Relaxed structures: PdAg3

Films of PdAg3 were cut with (0001), (10-10) or (10-11) faces. Each has the bulk's composition, and bare surfaces. Indices refer to the conventional cell of the ordered crystal (P63/mmc). On the hexagonal axes of the simpler crystal in which Pd and Ag aren't told apart, (0001) is of the type {0001}, (10-10) is of the type {10-10} and (10-11) is of the type {10-12}. The in-plane lattice was held at the bulk's, and all atoms relaxed.

PdAg3 (P63/mmc), relaxed in r2SCAN+D3(BJ):
{"group": "P6_3/mmc", "cell": {"a": 5.679, "c": 4.653}, "sites": [["Ag", "6h", 0.1678, 0.3356, 0.25], ["Pd", "2d", "1/3", "2/3", 0.75]]}

The (0001) surface of PdAg3 (P63/mmc), 11.6 Å film, relaxed in r2SCAN:
20
Lattice="5.7234 0 0 -2.8617 4.9566 0 0 0 22.2871" pbc="T T F"
Ag 1.433 0.828 6.46
Ag 4.29 0.828 6.46
Pd 0 3.304 6.545
Ag 2.862 3.302 6.46
Ag 0 1.662 8.807
Pd 2.862 1.652 8.782
Ag -1.422 4.126 8.807
Ag 1.422 4.126 8.807
Ag 1.444 0.834 11.144
Ag 4.279 0.834 11.144
Pd 0 3.304 11.144
Ag 2.862 3.289 11.144
Ag 0 1.662 13.48
Pd 2.862 1.652 13.505
Ag -1.422 4.126 13.48
Ag 1.422 4.126 13.48
Pd 0 3.304 15.742
Ag 1.433 0.828 15.827
Ag 4.29 0.828 15.827
Ag 2.862 3.302 15.827

The (0001) surface of PdAg3 (P63/mmc), 11.6 Å film, relaxed in PBEsol:
20
Lattice="5.6563 0 0 -2.8282 4.8985 0 0 0 22.2871" pbc="T T F"
Ag 1.416 0.817 6.507
Ag 4.24 0.817 6.507
Ag 2.828 3.264 6.507
Pd 0 3.266 6.584
Ag 0 1.641 8.83
Pd 2.828 1.633 8.808
Ag -1.407 4.078 8.83
Ag 1.407 4.078 8.83
Ag 1.426 0.823 11.144
Ag 4.231 0.823 11.144
Pd 0 3.266 11.144
Ag 2.828 3.252 11.144
Ag 0 1.641 13.457
Pd 2.828 1.633 13.479
Ag -1.407 4.078 13.457
Ag 1.407 4.078 13.457
Pd 0 3.266 15.703
Ag 1.416 0.817 15.78
Ag 4.24 0.817 15.78
Ag 2.828 3.264 15.78

The (0001) surface of PdAg3 (P63/mmc), 11.6 Å film, relaxed in r2SCAN+D3(BJ):
20
Lattice="5.6799 0 0 -2.84 4.919 0 0 0 22.2871" pbc="T T F"
Ag 1.422 0.821 6.472
Ag 4.258 0.821 6.472
Ag 2.84 3.277 6.472
Pd 0 3.279 6.557
Ag 0 1.648 8.819
Pd 2.84 1.64 8.795
Ag -1.413 4.095 8.819
Ag 1.413 4.095 8.819
Ag 1.432 0.827 11.144
Ag 4.248 0.827 11.144
Pd 0 3.279 11.144
Ag 2.84 3.265 11.144
Ag 0 1.648 13.468
Pd 2.84 1.64 13.492
Ag -1.413 4.095 13.468
Ag 1.413 4.095 13.468
Pd 0 3.279 15.73
Ag 1.422 0.821 15.815
Ag 4.258 0.821 15.815
Ag 2.84 3.277 15.815

The (10-10) surface of PdAg3 (P63/mmc), 9.8 Å film, relaxed in r2SCAN:
16
Lattice="5.7234 0 0 0 4.6886 0 0 0 21.1527" pbc="T T F"
Ag 1.441 3.516 6.544
Ag 4.283 3.516 6.544
Ag 0 1.172 7.221
Pd 2.862 1.172 7.292
Pd 0 3.516 8.939
Ag 2.862 3.516 8.956
Ag 1.411 1.172 9.73
Ag 4.312 1.172 9.73
Ag 1.411 3.516 11.423
Ag 4.312 3.516 11.423
Pd 0 1.172 12.213
Ag 2.862 1.172 12.197
Ag 0 3.516 13.932
Pd 2.862 3.516 13.861
Ag 1.441 1.172 14.608
Ag 4.283 1.172 14.608

The (10-10) surface of PdAg3 (P63/mmc), 9.8 Å film, relaxed in PBEsol:
16
Lattice="5.6563 0 0 0 4.6393 0 0 0 21.1527" pbc="T T F"
Ag 1.423 3.479 6.59
Ag 4.233 3.479 6.59
Ag 0 1.16 7.265
Pd 2.828 1.16 7.321
Pd 0 3.479 8.96
Ag 2.828 3.479 8.977
Ag 1.397 1.16 9.739
Ag 4.259 1.16 9.739
Ag 1.397 3.479 11.413
Ag 4.259 3.479 11.413
Pd 0 1.16 12.192
Ag 2.828 1.16 12.176
Pd 2.828 3.479 13.831
Ag 0 3.479 13.888
Ag 1.423 1.16 14.563
Ag 4.233 1.16 14.563

The (10-10) surface of PdAg3 (P63/mmc), 9.8 Å film, relaxed in r2SCAN+D3(BJ):
16
Lattice="5.6799 0 0 0 4.6522 0 0 0 21.1527" pbc="T T F"
Ag 1.429 3.489 6.535
Ag 4.251 3.489 6.535
Ag 0 1.163 7.237
Pd 2.84 1.163 7.302
Pd 0 3.489 8.937
Ag 2.84 3.489 8.952
Ag 1.402 1.163 9.741
Ag 4.278 1.163 9.741
Ag 1.402 3.489 11.412
Ag 4.278 3.489 11.412
Pd 0 1.163 12.215
Ag 2.84 1.163 12.201
Ag 0 3.489 13.916
Pd 2.84 3.489 13.851
Ag 1.429 1.163 14.617
Ag 4.251 1.163 14.617

The (10-11) surface of PdAg3 (P63/mmc), 10.1 Å film, relaxed in r2SCAN:
24
Lattice="7.3987 -0.0028 0 -2.2117 5.2788 0 0 0 22.5478" pbc="T T F"
Ag 3.382 4.52 6.538
Pd 4.484 1.879 6.646
Ag -0.35 1.408 7.617
Ag -1.454 4.042 7.617
Ag 2.207 2.487 8.115
Ag 1.109 5.108 8.115
Ag 4.83 2.024 9.329
Pd 3.702 4.654 9.288
Pd 0.045 3.121 9.839
Ag 1.139 0.477 9.854
Ag 2.599 2.658 11.007
Ag 1.506 5.267 11.007
Ag 6.338 1.086 11.541
Ag 5.219 3.756 11.541
Pd 1.493 0.625 12.709
Ag 0.399 3.27 12.694
Ag 4.106 1.72 13.219
Pd 3.022 4.369 13.26
Ag 6.729 1.258 14.432
Ag 5.616 3.915 14.432
Ag 1.888 2.339 14.931
Ag 0.779 4.984 14.931
Pd 4.452 1.865 15.902
Ag 3.343 4.503 16.01

The (10-11) surface of PdAg3 (P63/mmc), 10.1 Å film, relaxed in PBEsol:
24
Lattice="7.3155 -0.0013 0 -2.1858 5.2169 0 0 0 22.5478" pbc="T T F"
Ag 3.338 4.465 6.587
Pd 4.431 1.856 6.684
Ag -0.347 1.391 7.654
Ag -1.438 3.994 7.654
Ag 2.181 2.455 8.152
Ag 1.094 5.05 8.152
Ag 4.773 2 9.346
Pd 3.662 4.601 9.308
Ag 1.124 0.471 9.87
Pd 0.042 3.084 9.858
Ag 2.572 2.626 11.009
Ag 1.49 5.208 11.009
Ag 6.265 1.076 11.539
Ag 5.161 3.711 11.539
Pd 1.479 0.62 12.69
Ag 0.397 3.233 12.678
Ag 4.063 1.702 13.202
Pd 2.989 4.319 13.24
Ag 6.655 1.247 14.395
Ag 5.557 3.87 14.395
Ag 1.868 2.313 14.894
Ag 0.773 4.926 14.894
Pd 4.406 1.846 15.863
Ag 3.312 4.454 15.961

The (10-11) surface of PdAg3 (P63/mmc), 10.1 Å film, relaxed in r2SCAN+D3(BJ):
24
Lattice="7.342 -0.003 0 -2.1949 5.2387 0 0 0 22.5478" pbc="T T F"
Ag 3.351 4.483 6.54
Pd 4.449 1.864 6.645
Ag -0.338 1.4 7.616
Ag -1.434 4.016 7.616
Ag 2.191 2.467 8.128
Ag 1.1 5.071 8.128
Ag 4.797 2.01 9.328
Pd 3.679 4.621 9.291
Pd 0.042 3.097 9.848
Ag 1.128 0.473 9.862
Ag 2.583 2.638 11.006
Ag 1.497 5.23 11.006
Ag 6.284 1.077 11.542
Ag 5.175 3.724 11.542
Pd 1.484 0.622 12.7
Ag 0.398 3.246 12.686
Ag 4.07 1.705 13.219
Pd 2.994 4.333 13.257
Ag 6.676 1.249 14.419
Ag 5.572 3.883 14.419
Ag 1.864 2.318 14.932
Ag 0.764 4.941 14.932
Pd 4.419 1.851 15.903
Ag 3.322 4.471 16.008
